Crystal record: Cd5NiO6 (C2/m)

This crystal was derived from Mg5NiO6 (C2/m) by replacing Mg by Cd.

Method
The geometry is from r2SCAN (500 eV cutoff) under symmetry constraints. Values from the hybrid HSE06 and PBEsol follow a separate relaxation.

Computing times, on virtual CPUs of a shared AMD EPYC server
Method | k-points | One run
r2SCAN | 7×7×7 | 3.8 min on 2 CPUs
PBEsol | 7×7×7 | 1.9 min on 2 CPUs
r2SCAN+rVV10 | 7×7×7 | 2.2 min on 2 CPUs
HISS | 3×3×3 | 1.7 min on 2 CPUs
HSE06 | 3×3×3 | 89 s on 2 CPUs
PBEsol+DMFT (w2dynamics) | 6×8×8 | not given
One run is the wall time to compute the 12-atom cell from scratch, at fixed geometry with those k-points, plus any analysis of its bands, orbitals and charges, which differs between methods. Semilocal runs correct the energies, forces and stresses of HISS and HSE06 for a coarse k-mesh, and a single run's time leaves them out. DMFT's k-points and times are for primitive cells, which can have fewer atoms, and one run covers its bands and all the iterations of its loop.

The HSE06 k-mesh is coarse, which can put its gap about 0.05 eV off. The density of states is a broadened average over interpolated bands, and can be 20% or more from the value at the Fermi level itself. Bulk Cd5NiO6 was computed with parallel spins. At its relaxed geometry under PBEsol, the lower of two antiparallel starts ends within 15 meV per magnetic atom, so the true order is left open.

Structure
data_Cd5NiO6
_symmetry_space_group_name_H-M 'C2/m'
_symmetry_Int_Tables_number 12
_cell_length_a 5.673
_cell_length_b 9.813
_cell_length_c 5.658
_cell_angle_alpha 90
_cell_angle_beta 109.63
_cell_angle_gamma 90
loop_
_atom_site_label
_atom_site_fract_x
_atom_site_fract_y
_atom_site_fract_z
O1 0.2677 0 0.7291
O2 0.2639 0.1565 0.2584
Cd1 0 0 0
Cd2 0 0.3343 0
Cd3 0 0.1668 0.5
Ni1 0 0.5 0.5

Properties
Property | r2SCAN | HSE06 | PBEsol
Band gap (eV) | 0.11 | 1.13 | 0.00
Formation energy (eV/atom) | −1.195 | −1.073 | −0.945
Spin moment per atom (μB) | 0.17 | 0.17 | 0.17
Volume per atom (Å³) | 12.36 | 12.37 | 12.22
Bulk modulus (GPa) | n/a | n/a | 151
Density of states within 0.4 eV of E_F (states/eV per atom) | n/a | n/a | 0.40

The r2SCAN gap is so narrow that the bands may be crossed or inverted. The hybrid HISS in a DFT program disagrees on the band gap, giving 2.12 eV. Dynamical mean-field theory (PBEsol+DMFT in w2dynamics; U = 8.9 eV and J = 0.93 eV on Ni d; a static U of 8 eV on O p) describes the paramagnet at 600 K. Such results depend on U and J, and a gap is typically 0.6 eV off. The paramagnet is an insulator, whose gap is set by a wide band with few states. It has a gap of about 1.7 eV and unscreened d moments of up to 1.9 μB.

Stability
At 0 K, r2SCAN finds no imaginary vibration at the zone centre.